Relaxed structures: PdAu2

Films of PdAu2 with (11-20) faces were cut to different thicknesses. Each has the bulk's composition, and bare surfaces. The in-plane lattice was held at the bulk's, and all atoms relaxed.

The (11-20) surface of PdAu2 (R-3m), 4.3 Å film, relaxed in r2SCAN:
18
Lattice="14.0647 -0.006 0 -0.5848 4.9418 0 0 0 15.842" pbc="T T F"
Au 2.195 1.346 6.525
Au 9.109 1.828 6.511
Au 4.371 3.108 6.511
Au 11.285 3.59 6.525
Pd 7.032 -0.003 6.62
Pd -0.292 2.471 6.626
Pd 0 0 7.921
Au 4.643 0.648 7.921
Au 11.596 1.124 7.921
Pd 6.74 2.468 7.921
Au 1.884 3.812 7.921
Au 8.836 4.288 7.921
Pd 7.032 -0.003 9.222
Pd -0.292 2.471 9.216
Au 2.195 1.346 9.317
Au 9.109 1.828 9.331
Au 4.371 3.108 9.331
Au 11.285 3.59 9.317

The (11-20) surface of PdAu2 (R-3m), 4.3 Å film, relaxed in PBEsol:
18
Lattice="13.963 0 0 -0.5785 4.8885 0 0 0 15.842" pbc="T T F"
Au 2.177 1.325 6.541
Au 9.048 1.81 6.528
Au 4.337 3.078 6.528
Au 11.207 3.563 6.541
Pd 6.982 0 6.629
Pd -0.289 2.444 6.637
Pd 0 0 7.921
Au 4.609 0.645 7.921
Au 11.509 1.124 7.921
Pd 6.692 2.444 7.921
Au 1.876 3.764 7.921
Au 8.775 4.243 7.921
Pd 6.982 0 9.213
Pd -0.289 2.444 9.205
Au 2.177 1.325 9.301
Au 9.048 1.81 9.314
Au 4.337 3.078 9.314
Au 11.207 3.563 9.301

The (11-20) surface of PdAu2 (R-3m), 5.7 Å film, relaxed in r2SCAN:
24
Lattice="14.0647 -0.006 0 -0.5848 4.9418 0 0 0 17.2631" pbc="T T F"
Pd 7.032 -0.003 6.566
Au 2.168 1.303 6.623
Au 9.088 1.854 6.591
Pd -0.292 2.471 6.636
Au 4.392 3.082 6.591
Au 11.312 3.632 6.623
Au 11.598 1.168 7.744
Au 1.882 3.767 7.744
Au 4.668 0.618 7.762
Au 8.812 4.318 7.762
Pd 0 0 7.892
Pd 6.74 2.468 7.937
Pd 7.032 -0.003 9.326
Pd -0.292 2.471 9.371
Au 2.174 1.296 9.519
Au 9.104 1.847 9.501
Au 4.375 3.089 9.501
Au 11.306 3.639 9.519
Pd 0 0 10.627
Au 11.604 1.161 10.64
Au 1.876 3.774 10.64
Au 4.685 0.611 10.672
Pd 6.74 2.468 10.697
Au 8.795 4.325 10.672

The (11-20) surface of PdAu2 (R-3m), 5.7 Å film, relaxed in PBEsol:
24
Lattice="13.963 0 0 -0.5785 4.8885 0 0 0 17.2631" pbc="T T F"
Pd 6.982 0 6.602
Au 2.154 1.282 6.631
Au 9.028 1.837 6.602
Au 4.356 3.051 6.602
Au 11.231 3.606 6.631
Pd -0.289 2.444 6.658
Au 4.627 0.614 7.792
Au 11.511 1.172 7.781
Au 1.874 3.716 7.781
Au 8.758 4.274 7.792
Pd 0 0 7.898
Pd 6.692 2.444 7.937
Pd 6.982 0 9.326
Pd -0.289 2.444 9.365
Au 2.163 1.272 9.482
Au 9.047 1.83 9.471
Au 4.338 3.059 9.471
Au 11.221 3.617 9.482
Pd 0 0 10.605
Au 11.52 1.162 10.632
Au 1.865 3.726 10.632
Au 4.645 0.607 10.661
Pd 6.692 2.444 10.661
Au 8.739 4.281 10.661

The (11-20) surface of PdAu2 (R-3m), 7.1 Å film, relaxed in r2SCAN:
30
Lattice="14.0647 -0.006 0 -0.5848 4.9418 0 0 0 18.6841" pbc="T T F"
Au 2.175 1.295 6.539
Au 9.085 1.863 6.509
Au 4.395 3.073 6.509
Au 11.305 3.641 6.539
Pd 7.032 -0.003 6.638
Pd -0.292 2.471 6.672
Au 4.652 0.616 7.825
Au 11.587 1.206 7.819
Au 1.893 3.73 7.819
Au 8.828 4.319 7.825
Pd 0 0 7.873
Pd 6.74 2.468 7.897
Pd 7.032 -0.003 9.342
Au 2.163 1.178 9.342
Au 9.109 1.843 9.342
Pd -0.292 2.471 9.342
Au 4.371 3.092 9.342
Au 11.317 3.758 9.342
Pd 0 0 10.811
Pd 6.74 2.468 10.787
Au 4.652 0.616 10.859
Au 11.587 1.206 10.865
Au 1.893 3.73 10.865
Au 8.828 4.319 10.859
Pd 7.032 -0.003 12.046
Pd -0.292 2.471 12.012
Au 2.175 1.295 12.145
Au 11.305 3.641 12.145
Au 9.085 1.863 12.175
Au 4.395 3.073 12.175

The (11-20) surface of PdAu2 (R-3m), 7.1 Å film, relaxed in PBEsol:
30
Lattice="13.963 0 0 -0.5785 4.8885 0 0 0 18.6841" pbc="T T F"
Au 9.028 1.846 6.538
Au 4.357 3.043 6.538
Au 2.16 1.275 6.567
Au 11.224 3.614 6.567
Pd 6.982 0 6.669
Pd -0.289 2.444 6.702
Au 4.615 0.613 7.845
Au 11.5 1.201 7.846
Au 1.884 3.687 7.846
Au 8.769 4.276 7.845
Pd 0 0 7.898
Pd 6.692 2.444 7.912
Pd 6.982 0 9.342
Au 2.155 1.177 9.342
Au 9.047 1.829 9.342
Pd -0.289 2.444 9.342
Au 4.338 3.06 9.342
Au 11.229 3.712 9.342
Pd 0 0 10.786
Au 4.615 0.613 10.839
Au 11.5 1.201 10.839
Pd 6.692 2.444 10.772
Au 1.884 3.687 10.839
Au 8.769 4.276 10.839
Pd 6.982 0 12.016
Pd -0.289 2.444 11.982
Au 2.16 1.275 12.117
Au 9.028 1.846 12.146
Au 4.357 3.043 12.146
Au 11.224 3.614 12.117
